Relaxed structures: Hf2ZrNb2N5

A uniaxial stress strained Hf2ZrNb2N5 along [11-20]. Positive strain is tensile. The atoms and the rest of the lattice relaxed, so that the only stress is the imposed one.

Hf2ZrNb2N5 (R3m), unstable to distortion according to a learned potential, relaxed in PBEsol (VASP):
{"group": "R3m", "cell": {"a": 3.151, "c": 38.644}, "sites": [["Hf", "3a", 0, 0, 0.5987], ["Hf", "3a", 0, 0, 0.8001], ["N", "3a", 0, 0, 0.101], ["N", "3a", 0, 0, 0.2985], ["N", "3a", 0, 0, 0.4992], ["N", "3a", 0, 0, 0.7017], ["N", "3a", 0, 0, 0.8997], ["Nb", "3a", 0, 0, 0.1996], ["Nb", "3a", 0, 0, 0.4005], ["Zr", "3a", 0, 0, 0.0009]]}

Hf2ZrNb2N5 (R3m), +3.6% uniaxial strain along [11-20], relaxed in PBEsol (VASP):
{"group": "Cm", "cell": {"a": 5.418, "b": 3.265, "c": 12.853, "beta": 98.83}, "sites": [["Hf", "2a", 0.0971, 0.5, 0.795], ["Hf", "2a", 0.3003, 0.5, 0.4007], ["N", "2a", 0.1009, 0, 0.3029], ["N", "2a", 0.2023, 0.5, 0.1049], ["N", "2a", 0.2987, 0, 0.8959], ["N", "2a", 0.399, 0.5, 0.699], ["N", "2a", 0.4992, 0, 0.4977], ["Nb", "2a", 0.1994, 0, 0.599], ["Nb", "2a", 0.4004, 0, 0.2008], ["Zr", "2a", 0.0027, 0, 0.0042]]}

Hf2ZrNb2N5 (R3m), +3.6% uniaxial strain along [11-20], other dimensions held, relaxed in PBEsol (VASP):
{"group": "Cm", "cell": {"a": 5.458, "b": 3.265, "c": 13.009, "beta": 98.04}, "sites": [["Hf", "2a", 0.1997, 0, 0.5994], ["Hf", "2a", 0.4029, 0, 0.2049], ["N", "2a", 0.0012, 0.5, 0.5027], ["N", "2a", 0.1006, 0, 0.3007], ["N", "2a", 0.2017, 0.5, 0.1044], ["N", "2a", 0.2979, 0, 0.8951], ["N", "2a", 0.3986, 0.5, 0.6968], ["Nb", "2a", 0.0996, 0.5, 0.7991], ["Nb", "2a", 0.3005, 0.5, 0.401], ["Zr", "2a", 0.4974, 0.5, 0.996]]}
